Crystal record: Ta3NbMn2 (P4/mmm)

The starting structure is a calculated one from the Alexandria database (agm005788124).

Structure relaxed by r2SCAN in our DFT code. Also run on that structure: the hybrid HSE06 (our DFT code). Relaxed separately: PBEsol (our DFT code) and the machine-learned potential SevenNet-l3i5.

Computing times, on virtual CPUs of a shared AMD EPYC server
Method | k-points | One run
r2SCAN (our DFT code) | 13×13×4 | 39 s on 1 CPU
r2SCAN (VASP) | 13×13×4 | not given
PBEsol (our DFT code) | 13×13×4 | 25 s on 1 CPU
OFR2 (VASP) | 13×13×4 | not given
r2SCAN (our DFT code, second run) | 13×13×4 | 58 s on 1 CPU
HSE06 (our DFT code) | 12×12×4 | 36 s on 8 CPUs
SevenNet-l3i5 | n/a | under 1 s on 1 CPU
One run is the wall time to compute the 6-atom cell from scratch, at fixed geometry with those k-points, plus any analysis of its bands, orbitals and charges, which differs between methods.

The properties listed below are for a state with no moment on Mn. The formation energy's elemental references include antiferromagnetic fcc Mn. HSE06 tends to make a metal's bands too wide and its moments too large, so a GGA is often nearer to measurement. The density of states is a broadened average over interpolated bands, and can be 20% or more from the value at the Fermi level itself.

Formation energy (eV/atom): r2SCAN gives −0.044, PBEsol gives −0.145, SevenNet-l3i5 gives −0.098
Volume per atom (Å³): r2SCAN gives 15.47, PBEsol gives 15.14, SevenNet-l3i5 gives 15.84
Bulk modulus (GPa): PBEsol gives 231, SevenNet-l3i5 gives 209
Density of states at E_F (states/eV per atom): r2SCAN gives 0.49, HSE06 gives 0.38, PBEsol gives 0.54
Shear modulus (GPa): PBEsol gives 83, SevenNet-l3i5 gives 22
Debye temperature from elasticity (K): PBEsol gives 334, SevenNet-l3i5 gives 174
Highest phonon at Γ (cm⁻¹): PBEsol gives 286, SevenNet-l3i5 gives 194

It has no band gap in r2SCAN, and the states at the Fermi level are mainly Ta d, Nb d and Mn d. It has none in HSE06 either.

At 0 K, PBEsol finds no imaginary vibration at the zone centre.

The crystal is tetragonal (P4/mmm). Its primitive cell in POSCAR format:
Ta3NbMn2
1.0
3.0972 0 0
0 3.0972 0
0 0 9.6778
Mn Nb Ta
2 1 3
Direct
0.5 0.5 0.1564
0.5 0.5 0.8436
0.5 0.5 0.5
0 0 0
0 0 0.3118
0 0 0.6882